Relaxed structures: Cs2Pt3S4

In Cs2Pt3S4, a fraction x of the Cs atoms was replaced by Rb. Every composition used one cell of 9 atoms with 2 of these sites, and the atoms and the lattice relaxed.

Cs2Pt3S4 (Fmmm), relaxed in PBEsol (VASP):
{"group": "Fmmm", "cell": {"a": 6.417, "b": 10.906, "c": 13.584}, "sites": [["Cs", "8i", 0, 0, 0.3466], ["Pt", "4a", 0, 0, 0], ["Pt", "8e", 0.25, 0.25, 0], ["S", "16m", 0, 0.1681, 0.1075]]}

Cs2Pt3S4 (Fmmm), relaxed in RPBE (GPAW) (doubtful: it relaxed to a cell whose proportions differ from the given one's by over 8%):
{"group": "Fmmm", "cell": {"a": 6.59, "b": 11.205, "c": 15.406}, "sites": [["Cs", "8i", 0, 0, 0.3533], ["Pt", "4a", 0, 0, 0], ["Pt", "8e", 0.25, 0.25, 0], ["S", "16m", 0, 0.1678, 0.0954]]}

Cs2Pt3S4 (Fmmm), relaxed in PBE (CP2K):
{"group": "Fmmm", "cell": {"a": 6.553, "b": 11.115, "c": 14.417}, "sites": [["Cs", "8i", 0, 0, 0.3485], ["Pt", "4a", 0, 0, 0], ["Pt", "8e", 0.25, 0.25, 0], ["S", "16m", 0, 0.168, 0.1023]]}

CsRbPt3S4 (Fmm2), relaxed in RPBE (GPAW) (doubtful: it relaxed to a cell whose proportions differ from the given one's by over 8%):
{"group": "Fmm2", "cell": {"a": 6.572, "b": 11.16, "c": 14.958}, "sites": [["Cs", "4a", 0, 0, 0.6568], ["Pt", "4a", 0, 0, 0.9967], ["Pt", "8b", 0.25, 0.25, 0.4969], ["Rb", "4a", 0, 0, 0.3661], ["S", "8c", 0, 0.1676, 0.0954], ["S", "8c", 0, 0.1681, 0.898]]}

CsRbPt3S4 (Fmm2), relaxed in PBE (CP2K):
{"group": "Fmm2", "cell": {"a": 6.532, "b": 11.066, "c": 14.091}, "sites": [["Cs", "4a", 0, 0, 0.6572], ["Pt", "4a", 0, 0, 0.9972], ["Pt", "8b", 0.25, 0.25, 0.4977], ["Rb", "4a", 0, 0, 0.3603], ["S", "8c", 0, 0.1675, 0.1026], ["S", "8c", 0, 0.1687, 0.8924]]}

Rb2Pt3S4 (Fmmm), relaxed in PBEsol (VASP):
{"group": "Fmmm", "cell": {"a": 6.381, "b": 10.848, "c": 12.833}, "sites": [["Pt", "4a", 0, 0, 0], ["Pt", "8e", 0.25, 0.25, 0], ["Rb", "8i", 0, 0, 0.3488], ["S", "16m", 0, 0.168, 0.1146]]}

Rb2Pt3S4 (Fmmm), relaxed in RPBE (GPAW):
{"group": "Fmmm", "cell": {"a": 6.565, "b": 11.112, "c": 14.16}, "sites": [["Pt", "4a", 0, 0, 0], ["Pt", "8e", 0.25, 0.25, 0], ["Rb", "8i", 0, 0, 0.3518], ["S", "16m", 0, 0.168, 0.1046]]}
